Relaxed structures: Mg3Nb6O11

In Mg3Nb6O11, one Nb atom in 12 was replaced by Ag or Pb. All runs used one cell of 40 atoms, in which the atoms and the lattice relaxed.

Ag substituting for Nb in Mg3Nb6O11 (P-3m1), 1 in 12, relaxed in r2SCAN:
40
Lattice="6.0684 0.0091 -0.052 -3.0264 5.2599 0.052 -0.129 0.0745 14.9309" pbc="T T T"
Mg 0.083 3.465 0.587
O 0.116 1.585 1.271
O 1.728 4.376 1.271
O 3.047 1.753 1.366
O -1.528 4.395 1.385
Nb 4.744 0.774 2.513
Nb 1.491 0.794 2.594
Nb 3.1 3.581 2.594
O -1.461 2.505 3.595
O 0.142 5.282 3.595
O 1.58 2.601 3.771
Nb -0.065 1.739 4.911
Nb 1.504 4.456 4.911
Ag -1.894 4.606 4.924
O -0.138 3.593 5.945
O 4.507 0.91 6.059
O 1.166 1.142 6.343
O 2.636 3.689 6.343
Mg 2.898 1.839 6.912
Mg 5.931 0.088 7.429
Mg -0.085 3.562 7.996
O -0.138 1.721 8.799
O -1.715 4.503 8.794
O 1.483 4.528 8.799
O 2.934 1.819 8.885
Nb 1.3 0.872 10.048
Nb 4.557 0.881 10.038
Nb 2.937 3.707 10.048
O 2.939 0.063 11.191
O 1.431 2.686 11.21
O 4.457 2.692 11.191
Nb -0.079 1.672 12.352
Nb -1.703 4.496 12.367
Nb 1.555 4.502 12.352
O -0.069 3.552 13.55
O 1.35 0.852 13.631
O 4.584 0.866 13.61
O 2.979 3.673 13.631
Mg 2.962 1.803 14.302
Mg -3.068 5.284 14.97

Ag substituting for Nb in Mg3Nb6O11 (P-3m1), 1 in 12, relaxed in PBEsol:
40
Lattice="6.0436 0.0029 -0.0505 -3.0193 5.2354 0.0505 -0.1251 0.0722 14.9213" pbc="T T T"
Mg 0.079 3.447 0.588
O 0.119 1.575 1.276
O 1.72 4.348 1.276
O 3.032 1.742 1.366
O -1.524 4.372 1.398
Nb 4.722 0.766 2.506
Nb 1.494 0.794 2.599
Nb 3.084 3.547 2.599
O -1.454 2.501 3.59
O 0.131 5.247 3.59
O 1.572 2.585 3.774
Nb -0.068 1.742 4.898
Nb 1.482 4.427 4.898
Ag -1.911 4.596 4.931
O -0.164 3.587 5.932
O 4.484 0.903 6.036
O 1.151 1.152 6.343
O 2.602 3.665 6.343
Mg 2.892 1.823 6.906
Mg 5.905 0.083 7.426
Mg -0.079 3.538 7.979
O -0.132 1.709 8.806
O -1.706 4.477 8.798
O 1.478 4.498 8.806
O 2.931 1.8 8.881
Nb 1.307 0.865 10.044
Nb 4.54 0.871 10.037
Nb 2.928 3.674 10.044
O 2.933 0.057 11.185
O 1.43 2.667 11.203
O 4.442 2.67 11.185
Nb -0.074 1.667 12.341
Nb 1.544 4.469 12.341
Nb -1.69 4.468 12.355
O -0.07 3.533 13.54
O 1.348 0.844 13.611
O 4.573 0.852 13.592
O 2.967 3.649 13.611
Mg 2.955 1.786 14.29
Mg -3.053 5.255 14.96

Ag substituting for Nb in Mg3Nb6O11 (P-3m1), 1 in 12, relaxed in r2SCANh:
40
Lattice="6.0539 0.0102 -0.0522 -3.0181 5.2479 0.0522 -0.1295 0.0748 14.8869" pbc="T T T"
Mg 0.084 3.457 0.583
O 0.115 1.581 1.269
O 1.724 4.368 1.269
O 3.041 1.749 1.369
O -1.525 4.386 1.379
Nb 4.733 0.773 2.507
Nb 1.482 0.788 2.587
Nb 3.094 3.581 2.587
O 3.163 0.024 3.533
O 4.596 2.506 3.533
O 1.576 2.596 3.758
Nb -0.065 1.729 4.895
Nb 1.506 4.45 4.895
Ag -1.881 4.591 4.916
O -0.128 3.579 5.921
O 4.497 0.909 6.042
O 1.162 1.137 6.321
O 2.632 3.683 6.321
Mg 2.889 1.837 6.893
Mg 5.916 0.09 7.408
Mg -0.086 3.555 7.97
O -0.139 1.718 8.773
O -1.712 4.494 8.769
O 1.478 4.52 8.773
O 2.925 1.817 8.863
Nb 1.293 0.87 10.019
Nb 4.547 0.88 10.009
Nb 2.929 3.703 10.019
O 2.93 0.064 11.157
O 1.427 2.682 11.177
O 4.446 2.688 11.157
Nb -0.08 1.666 12.315
Nb -1.701 4.488 12.331
Nb 1.553 4.494 12.315
O -0.069 3.545 13.505
O 1.346 0.852 13.59
O 4.572 0.866 13.569
O 2.971 3.667 13.59
Mg 2.953 1.8 14.264
Mg -3.062 5.273 14.926

Ag substituting for Nb in Mg3Nb6O11 (P-3m1), 1 in 12, relaxed in HSE06:
40
Lattice="6.05 0.0096 -0.0512 -3.0167 5.2443 0.0512 -0.127 0.0733 14.8837" pbc="T T T"
Mg 0.085 3.454 0.583
O 0.116 1.577 1.275
O 1.725 4.365 1.275
O 3.039 1.748 1.372
O -1.524 4.382 1.387
Nb 4.731 0.771 2.508
Nb 1.479 0.786 2.589
Nb 3.092 3.58 2.589
O 3.164 0.027 3.531
O 4.592 2.5 3.531
O 1.572 2.595 3.755
Nb -0.067 1.729 4.889
Nb 1.503 4.448 4.889
Ag -1.876 4.586 4.926
O -0.124 3.574 5.916
O 4.492 0.909 6.031
O 1.154 1.143 6.313
O 2.621 3.683 6.313
Mg 2.883 1.838 6.892
Mg 5.911 0.09 7.408
Mg -0.08 3.549 7.973
O -0.136 1.713 8.78
O -1.71 4.49 8.773
O 1.482 4.515 8.78
O 2.926 1.813 8.865
Nb 1.295 0.867 10.02
Nb 4.547 0.877 10.011
Nb 2.93 3.699 10.02
O 2.932 0.061 11.155
O 1.428 2.678 11.174
O 4.446 2.684 11.155
Nb -0.077 1.663 12.308
Nb -1.698 4.483 12.324
Nb 1.554 4.489 12.308
O -0.066 3.541 13.497
O 1.346 0.849 13.579
O 4.573 0.862 13.558
O 2.971 3.664 13.579
Mg 2.954 1.797 14.259
Mg -3.057 5.268 14.92

Pb substituting for Nb in Mg3Nb6O11 (P-3m1), 1 in 12, spin-polarized, relaxed in r2SCAN:
40
Lattice="6.0921 -0.0137 -0.0671 -3.0579 5.2691 0.0671 -0.1656 0.0956 15.0502" pbc="T T T"
Mg 0.06 3.469 0.57
O 0.123 1.589 1.26
O 3.071 1.731 1.33
O -1.556 4.402 1.331
O 1.719 4.354 1.26
Nb 4.789 0.739 2.477
Nb 1.509 0.783 2.564
Nb 3.11 3.557 2.564
O 3.206 0.02 3.549
O 4.62 2.469 3.549
O 1.571 2.597 3.788
Nb -0.081 1.674 4.898
Nb 1.544 4.489 4.898
Pb -1.767 4.524 5.058
O 4.471 0.923 6.07
O -0.197 3.617 6.11
O 1.192 1.08 6.43
O 2.695 3.683 6.43
Mg 2.894 1.833 7.01
Mg 5.872 0.114 7.497
Mg -0.166 3.599 8.172
O -0.193 1.743 8.889
O -1.798 4.541 8.91
O 1.428 4.551 8.889
O 2.899 1.83 8.983
Nb 1.252 0.896 10.146
Nb 4.525 0.891 10.13
Nb 2.884 3.723 10.146
O 2.902 0.077 11.274
O 1.376 2.709 11.3
O 4.419 2.703 11.274
Nb -0.13 1.698 12.451
Nb -1.776 4.529 12.476
Nb 1.499 4.519 12.451
O -0.132 3.58 13.645
O 1.309 0.88 13.714
O 4.563 0.869 13.698
O 2.927 3.682 13.714
Mg 2.935 1.809 14.398
Mg -3.13 5.311 15.085

Pb substituting for Nb in Mg3Nb6O11 (P-3m1), 1 in 12, spin-polarized, relaxed in PBEsol:
40
Lattice="6.0639 -0.0092 -0.0687 -3.0399 5.2469 0.0687 -0.1689 0.0975 15.028" pbc="T T T"
Mg 0.06 3.457 0.579
O 0.129 1.582 1.263
O 3.058 1.726 1.327
O 1.718 4.335 1.263
O -1.542 4.382 1.358
Nb 4.773 0.736 2.471
Nb 1.517 0.798 2.568
Nb 3.091 3.525 2.568
O -1.455 2.473 3.61
O 0.155 5.261 3.61
O 1.559 2.592 3.777
Nb -0.066 1.682 4.884
Nb 1.534 4.454 4.884
Pb -1.78 4.52 5.027
O 4.451 0.922 6.038
O -0.205 3.61 6.078
O 1.16 1.113 6.436
O 2.64 3.677 6.436
Mg 2.886 1.826 6.99
Mg 5.829 0.126 7.483
Mg -0.158 3.583 8.141
O -0.198 1.74 8.894
O -1.788 4.524 8.909
O 1.419 4.539 8.894
O 2.886 1.825 8.972
Nb 1.25 0.897 10.131
Nb 4.495 0.897 10.12
Nb 2.872 3.706 10.131
O 2.888 0.08 11.26
O 1.373 2.699 11.285
O 4.399 2.697 11.26
Nb -0.127 1.697 12.433
Nb 1.491 4.499 12.433
Nb -1.756 4.506 12.456
O -0.128 3.566 13.625
O 1.305 0.874 13.685
O 4.545 0.868 13.666
O 2.92 3.671 13.685
Mg 2.923 1.804 14.375
Mg -3.106 5.285 15.072
